Relaxed structures: LaBO3

A uniaxial stress strained LaBO3 along [001]. Positive strain is tensile. The atoms and the rest of the lattice relaxed, so that the only stress is the imposed one.

LaBO3 (P21/m), relaxed in PBE (VASP):
{"group": "P2_1/m", "cell": {"a": 4.189, "b": 5.129, "c": 6.429, "beta": 108.38}, "sites": [["B", "2e", 0.0006, 0.75, 0.7464], ["La", "2e", 0.3838, 0.75, 0.2238], ["O", "2e", 0.3297, 0.25, 0.3882], ["O", "4f", 0.1566, 0.5171, 0.8288]]}

LaBO3 (P21/m), relaxed in PBE+D3 (SIESTA):
{"group": "P2_1/m", "cell": {"a": 4.201, "b": 5.094, "c": 6.325, "beta": 108.01}, "sites": [["B", "2e", 0.0009, 0.75, 0.747], ["La", "2e", 0.3792, 0.75, 0.2243], ["O", "2e", 0.3331, 0.25, 0.3814], ["O", "4f", 0.1582, 0.5152, 0.8287]]}

LaBO3 (P21/m), -2% uniaxial strain along [001], relaxed in PBE (VASP):
{"group": "P2_1/m", "cell": {"a": 4.209, "b": 5.131, "c": 6.3, "beta": 107.67}, "sites": [["B", "2e", 0.0029, 0.75, 0.7453], ["La", "2e", 0.3804, 0.75, 0.2237], ["O", "2e", 0.3264, 0.25, 0.3857], ["O", "4f", 0.1585, 0.5172, 0.8267]]}

LaBO3 (P21/m), -2% uniaxial strain along [001], relaxed in PBE+D3 (SIESTA):
{"group": "P2_1/m", "cell": {"a": 4.218, "b": 5.097, "c": 6.199, "beta": 107.21}, "sites": [["B", "2e", 0.0036, 0.75, 0.7453], ["La", "2e", 0.3749, 0.75, 0.2243], ["O", "2e", 0.3289, 0.25, 0.3794], ["O", "4f", 0.1602, 0.5153, 0.826]]}

LaBO3 (P21/m), -1% uniaxial strain along [001], relaxed in PBE (VASP):
{"group": "P2_1/m", "cell": {"a": 4.199, "b": 5.13, "c": 6.364, "beta": 108.02}, "sites": [["B", "2e", 0.0018, 0.75, 0.7459], ["La", "2e", 0.382, 0.75, 0.2237], ["O", "2e", 0.3279, 0.25, 0.387], ["O", "4f", 0.1576, 0.5172, 0.8278]]}

LaBO3 (P21/m), -1% uniaxial strain along [001], relaxed in PBE+D3 (SIESTA):
{"group": "P2_1/m", "cell": {"a": 4.209, "b": 5.096, "c": 6.262, "beta": 107.62}, "sites": [["B", "2e", 0.0021, 0.75, 0.7462], ["La", "2e", 0.3771, 0.75, 0.2242], ["O", "2e", 0.3312, 0.25, 0.3804], ["O", "4f", 0.1591, 0.5153, 0.8274]]}

LaBO3 (P21/m), +1% uniaxial strain along [001], relaxed in PBE (VASP):
{"group": "P2_1/m", "cell": {"a": 4.18, "b": 5.128, "c": 6.493, "beta": 108.73}, "sites": [["B", "2e", 0.0007, 0.25, 0.2531], ["La", "2e", 0.3856, 0.75, 0.224], ["O", "2e", 0.3315, 0.25, 0.3892], ["O", "4f", 0.1555, 0.5171, 0.8297]]}

LaBO3 (P21/m), +1% uniaxial strain along [001], relaxed in PBE+D3 (SIESTA):
{"group": "P2_1/m", "cell": {"a": 4.193, "b": 5.092, "c": 6.389, "beta": 108.4}, "sites": [["B", "2e", 0.0005, 0.25, 0.2524], ["La", "2e", 0.3814, 0.75, 0.2244], ["O", "2e", 0.3353, 0.25, 0.3824], ["O", "4f", 0.1571, 0.5151, 0.8297]]}

LaBO3 (P21/m), +2% uniaxial strain along [001], relaxed in PBE (VASP):
{"group": "P2_1/m", "cell": {"a": 4.17, "b": 5.127, "c": 6.519, "beta": 108.1}, "sites": [["B", "2e", 0.2504, 0.75, 0.2526], ["La", "2e", 0.1633, 0.75, 0.7758], ["O", "2e", 0.0567, 0.75, 0.3902], ["O", "4f", 0.3238, 0.517, 0.1695]]}

LaBO3 (P21/m), +2% uniaxial strain along [001], relaxed in PBE+D3 (SIESTA):
{"group": "P2_1/m", "cell": {"a": 4.186, "b": 5.091, "c": 6.452, "beta": 108.83}, "sites": [["B", "2e", 0.0022, 0.25, 0.2518], ["La", "2e", 0.3835, 0.75, 0.2245], ["O", "2e", 0.338, 0.25, 0.3831], ["O", "4f", 0.1559, 0.5151, 0.8307]]}

LaBO3 (P21/m), +2% uniaxial strain along [001], other dimensions held, relaxed in PBE (VASP):
{"group": "P2_1/m", "cell": {"a": 4.198, "b": 5.129, "c": 6.554, "beta": 108.63}, "sites": [["B", "2e", 0.2525, 0.75, 0.2527], ["La", "2e", 0.1627, 0.75, 0.7756], ["O", "2e", 0.062, 0.75, 0.3903], ["O", "4f", 0.3246, 0.517, 0.1698]]}

LaBO3 (P21/m), +2% uniaxial strain along [001], other dimensions held, relaxed in PBE+D3 (SIESTA):
{"group": "P2_1/m", "cell": {"a": 4.209, "b": 5.094, "c": 6.452, "beta": 108.34}, "sites": [["B", "2e", 0.0004, 0.75, 0.7481], ["La", "2e", 0.382, 0.75, 0.2247], ["O", "2e", 0.3318, 0.25, 0.3838], ["O", "4f", 0.1567, 0.5151, 0.8305]]}
